Zr3CN2 (C2/m)

The starting structure is that of ZrN (Fm-3m), with 1/3 of the N replaced by C in one ordered arrangement.

How was it computed?
Structure relaxed by PBE in the program VASP. Relaxed separately: the machine-learned potential PET-OMAD-S.

Computing times, on virtual CPUs of a shared server
Method | k-points | One run
PBE (VASP) | 10×6×10 | 2.8 min on 6 CPUs
r2SCAN (VASP) | 10×6×10 | 3.5 min on 12 CPUs
PET-OMAD-S | n/a | under 1 s on 1 CPU
One run is the wall time to compute the 12-atom cell from scratch, at fixed geometry with those k-points, plus any analysis of its bands, orbitals and charges, which differs between methods.

The density of states is a broadened average over interpolated bands, and can be 20% or more from the value at the Fermi level itself. The formation energy's elemental references include diamond-cubic C.

Where are the atoms?
Monoclinic, C2/m (No. 12), with a = 17.021 Å, b = 3.278 Å, c = 5.683 Å, β = 109.4°
C 4i (0.1659, 0, 0.500)
N 4i (0.3354, 0, 0.003), 2a (0, 0, 0), 2d (0, 1/2, 1/2)
Zr 4i (0.5842, 0, 0.253), 4i (0.0837, 0, 0.747), 4i (0.2502, 0, 0.252)

What does the calculation predict?
Property | PBE | PET-OMAD-S
Formation energy (eV/atom) | −1.522 | −1.676
Volume per atom (Å³) | 12.46 | 12.10
Bulk modulus (GPa) | n/a | 232
Density of states within 0.4 eV of E_F (states/eV per atom) | 0.29 | n/a

It has no band gap in PBE, and the states at the Fermi level are mainly Zr d.

What is known of its stability?
At 0 K, PET-OMAD-S finds no imaginary vibration in a supercell of 24 atoms.